Hg5SnSTeSe4 (Cm)

Hg5SnSTeSe4 was derived from Pb5SnSSe5 (Cm; itself made from PbSe by substitution) by replacing 20% of the Se by Te in an ordered pattern, then replacing Pb by Hg.

Method
The geometry is from PBEsol (GPAW, 550 eV cutoff) under symmetry constraints. Single-point runs followed with r2SCAN (VASP).

Computing times, on virtual CPUs of a shared Intel Xeon server
Method | k-points | One run
PBEsol (GPAW) | 8×4×8 | 6.7 min on 8 CPUs
r2SCAN (VASP) | 8×4×8 | not given
HSE06 (VASP) | 4×2×4 | not given
One run is the wall time to compute the 12-atom cell from scratch, at fixed geometry with those k-points, plus any analysis of its bands, orbitals and charges, which differs between methods.

A machine-learned potential finds that this structure, once disturbed, distorts and gains at least 35 meV per atom. The formation energy's elemental references include the S8 molecule. The density of states is a broadened average over interpolated bands, and can be 20% or more from the value at the Fermi level itself.

Properties
Method | Formation energy (eV/atom) | Volume per atom (Å³) | Density of states within 0.4 eV of E_F (states/eV per atom)
PBEsol | −0.195 | 23.71 | 0.28
r2SCAN | n/a | n/a | 0.24

It has no band gap in PBEsol. The machine-learned potential MACE-MPA-0 has no result, as it relaxes the crystal to another structure.

Structure
data_Hg5SnSTeSe4
_symmetry_space_group_name_H-M 'Cm'
_symmetry_Int_Tables_number 8
_cell_length_a 17.704
_cell_length_b 4.052
_cell_length_c 8.142
_cell_angle_alpha 90
_cell_angle_beta 103.08
_cell_angle_gamma 90
loop_
_atom_site_label
_atom_site_fract_x
_atom_site_fract_y
_atom_site_fract_z
S1 0.1613 0 0.0889
Te1 0.8286 0 0.9164
Se1 0.1625 0 0.5708
Se2 0.5033 0 0.7579
Se3 0.5013 0 0.2461
Se4 0.837 0 0.4173
Sn1 0.0107 0 0.0104
Hg1 0.3302 0 0.6554
Hg2 0.6625 0 0.8304
Hg3 0.6677 0 0.3282
Hg4 0.0018 0 0.5012
Hg5 0.3331 0 0.1768